Relaxed structures: PtCu

Biaxial strain was applied to PtCu in the (0001) plane. Positive strain is tensile. Indices refer to the conventional cell of the ordered crystal (R-3m). On the cubic axes of the simpler crystal in which Cu and Pt aren't told apart, (0001) is of the type {111}. The atoms and the rest of the lattice relaxed, so that the only stress is the imposed one.

PtCu (R-3m), relaxed in SCAN (GPAW):
{"group": "R-3m", "cell": {"a": 2.692, "c": 12.729}, "sites": [["Cu", "3b", 0, 0, 0.5], ["Pt", "3a", 0, 0, 0]]}

PtCu (R-3m), -1% biaxial strain in the (0001) plane, relaxed in r2SCAN (VASP):
{"group": "R-3m", "cell": {"a": 2.697, "c": 12.86}, "sites": [["Cu", "3b", 0, 0, 0.5], ["Pt", "3a", 0, 0, 0]]}

PtCu (R-3m), -1% biaxial strain in the (0001) plane, relaxed in PBEsol (GPAW):
{"group": "R-3m", "cell": {"a": 2.68, "c": 12.845}, "sites": [["Cu", "3b", 0, 0, 0.5], ["Pt", "3a", 0, 0, 0]]}

PtCu (R-3m), -1% biaxial strain in the (0001) plane, relaxed in LDA (VASP):
{"group": "R-3m", "cell": {"a": 2.664, "c": 12.685}, "sites": [["Cu", "3b", 0, 0, 0.5], ["Pt", "3a", 0, 0, 0]]}

PtCu (R-3m), -0.5% biaxial strain in the (0001) plane, relaxed in r2SCAN (VASP):
{"group": "R-3m", "cell": {"a": 2.71, "c": 12.804}, "sites": [["Cu", "3b", 0, 0, 0.5], ["Pt", "3a", 0, 0, 0]]}

PtCu (R-3m), -0.5% biaxial strain in the (0001) plane, relaxed in PBEsol (GPAW):
{"group": "R-3m", "cell": {"a": 2.694, "c": 12.79}, "sites": [["Cu", "3b", 0, 0, 0.5], ["Pt", "3a", 0, 0, 0]]}

PtCu (R-3m), -0.5% biaxial strain in the (0001) plane, relaxed in LDA (VASP):
{"group": "R-3m", "cell": {"a": 2.678, "c": 12.63}, "sites": [["Cu", "3b", 0, 0, 0.5], ["Pt", "3a", 0, 0, 0]]}

PtCu (R-3m), -0.5% biaxial strain in the (0001) plane, relaxed in PBE (CP2K):
{"group": "R-3m", "cell": {"a": 2.733, "c": 13.023}, "sites": [["Cu", "3b", 0, 0, 0.5], ["Pt", "3a", 0, 0, 0]]}

PtCu (R-3m), +0.5% biaxial strain in the (0001) plane, relaxed in r2SCAN (VASP):
{"group": "R-3m", "cell": {"a": 2.738, "c": 12.694}, "sites": [["Cu", "3b", 0, 0, 0.5], ["Pt", "3a", 0, 0, 0]]}

PtCu (R-3m), +0.5% biaxial strain in the (0001) plane, relaxed in PBEsol (GPAW):
{"group": "R-3m", "cell": {"a": 2.721, "c": 12.682}, "sites": [["Cu", "3b", 0, 0, 0.5], ["Pt", "3a", 0, 0, 0]]}

PtCu (R-3m), +0.5% biaxial strain in the (0001) plane, relaxed in LDA (VASP):
{"group": "R-3m", "cell": {"a": 2.705, "c": 12.521}, "sites": [["Cu", "3b", 0, 0, 0.5], ["Pt", "3a", 0, 0, 0]]}

PtCu (R-3m), +0.5% biaxial strain in the (0001) plane, relaxed in PBE (CP2K):
{"group": "R-3m", "cell": {"a": 2.76, "c": 12.915}, "sites": [["Cu", "3b", 0, 0, 0.5], ["Pt", "3a", 0, 0, 0]]}

PtCu (R-3m), +1% biaxial strain in the (0001) plane, relaxed in r2SCAN (VASP):
{"group": "R-3m", "cell": {"a": 2.751, "c": 12.64}, "sites": [["Cu", "3b", 0, 0, 0.5], ["Pt", "3a", 0, 0, 0]]}

PtCu (R-3m), +1% biaxial strain in the (0001) plane, relaxed in LDA (VASP):
{"group": "R-3m", "cell": {"a": 2.718, "c": 12.467}, "sites": [["Cu", "3b", 0, 0, 0.5], ["Pt", "3a", 0, 0, 0]]}

PtCu (R-3m), +1% biaxial strain in the (0001) plane, relaxed in SCAN (GPAW):
{"group": "R-3m", "cell": {"a": 2.719, "c": 12.619}, "sites": [["Cu", "3b", 0, 0, 0.5], ["Pt", "3a", 0, 0, 0]]}

PtCu (R-3m), +1% biaxial strain in the (0001) plane, other dimensions held, relaxed in r2SCAN (VASP):
{"group": "R-3m", "cell": {"a": 2.751, "c": 12.749}, "sites": [["Cu", "3b", 0, 0, 0.5], ["Pt", "3a", 0, 0, 0]]}

PtCu (R-3m), +1% biaxial strain in the (0001) plane, other dimensions held, relaxed in PBEsol (GPAW):
{"group": "R-3m", "cell": {"a": 2.734, "c": 12.736}, "sites": [["Cu", "3b", 0, 0, 0.5], ["Pt", "3a", 0, 0, 0]]}

PtCu (R-3m), +1% biaxial strain in the (0001) plane, other dimensions held, relaxed in LDA (VASP):
{"group": "R-3m", "cell": {"a": 2.718, "c": 12.576}, "sites": [["Cu", "3b", 0, 0, 0.5], ["Pt", "3a", 0, 0, 0]]}

PtCu (R-3m), +1% biaxial strain in the (0001) plane, other dimensions held, relaxed in PBE (CP2K):
{"group": "R-3m", "cell": {"a": 2.774, "c": 12.968}, "sites": [["Cu", "3b", 0, 0, 0.5], ["Pt", "3a", 0, 0, 0]]}
